Crystal record: Ir2CuAl (P4mm)

Ir2CuAl was built from Ag2CuAl (Pmm2; itself made from Cu by substitution) by replacing Ag by Ir.

We optimised the atoms and lattice with plane-wave r2SCAN in our DFT code, keeping the symmetry. For comparison we relaxed it with PBEsol (our DFT code).

Computing times, on virtual CPUs of a shared AMD EPYC server
Method | k-points | One run
r2SCAN (our DFT code) | 11×11×5 | 23 s on 1 CPU
PBEsol (our DFT code) | 11×11×5 | 17 s on 1 CPU
TM (VASP) | 11×11×5 | not given
r2SCAN+SOC (VASP) | 11×11×5 | not given
HSE03 (our DFT code) | 9×9×4 | 34 s on 2 CPUs
HSE06 (our DFT code) | 9×9×4 | 40 s on 2 CPUs
RPA@r2SCAN (VASP) | n/a | not given
One run is the wall time to compute the 4-atom cell from scratch, at fixed geometry with those k-points, plus any analysis of its bands, orbitals and charges, which differs between methods. The RPA's time for a cell covers about twenty starts of its program, on the primitive cell and several k-meshes, which count as one run.

A machine-learned potential finds that this structure, once disturbed, distorts and gains at least 68 meV per atom. The plasma energy is the unscreened one, from the bands' slopes on the Fermi surface, which was sampled on a fine grid of its own, and not on the k-mesh. It is not the plasmon's energy, which is shifted by transitions between bands. Among metals that have been measured, Drude fits to optical data mostly come within 10% of such values for simple and noble metals. They are up to about 40% lower for transition metals and their compounds, and lower still for strongly correlated ones. The mean over directions is a root mean square, and can be far from the value in any one direction: here the values in the basal plane and along c differ by a factor of up to 2.1. Spin-orbit coupling can matter with Ir: in tests on metals with 5d elements, it lowered the plasma energy by 5% typically and 17% at most. The product ρλ of resistivity and mean free path follows from the Fermi surface alone, which was sampled on a fine grid of its own, and not on the k-mesh. It assumes one mean free path λ for all electrons, and gives neither ρ nor λ by itself. The smaller it is, the less resistivity a thin film's or wire's surfaces add. As a guide to real films it is rough: among metals that have been measured, fits to resistivity against thickness match it for some, and are larger for most, at times tenfold. The mean over directions is a harmonic one, and can be far from the value in any one direction: here the values in the basal plane and along c differ by a factor of up to 6.2. Spin-orbit coupling can matter with Ir: in tests on W and Pt, it raised ρλ by 10 to 25%.

Formation energy (eV/atom): r2SCAN gives −0.228, PBEsol gives −0.185
Volume per atom (Å³): r2SCAN gives 13.23, PBEsol gives 13.12
Drude plasma energy (mean over directions), in eV: r2SCAN gives 5.11, PBEsol gives 5.07
Resistivity times mean free path, ρλ (mean over directions), in 10⁻¹⁶ Ω m²: r2SCAN gives 9.1, PBEsol gives 8.8

It has no band gap in r2SCAN, and the states at the Fermi level are mainly Ir d. It has none in HSE03 or HSE06 either. Local-orbital BLYP in the program SIESTA disagrees on the volume per atom, giving 14.29 Å³.

At 0 K, PBEsol finds no imaginary vibration at the zone centre, though the machine-learned potential PET-MAD-S 1.6 finds it unstable, with imaginary vibration in a supercell of 16 atoms (down to 72i cm⁻¹). The RPA's numerical error is about 5 meV per atom in a crystal with a clear gap and 15 in one without, or at times three times that, so it doesn't resolve smaller differences. In RPA@r2SCAN (VASP), at the r2SCAN geometry, this crystal's formation energy from the elements is −0.207 eV/atom.

The crystal is tetragonal (P4mm). Its primitive cell in POSCAR format:
Ir2CuAl
1.0
2.8948 0 0
0 2.8948 0
0 0 6.3141
Al Cu Ir
1 1 2
Direct
0.5 0.5 0.7635
0 0 0.984
0.5 0.5 0.2282
0 0 0.5243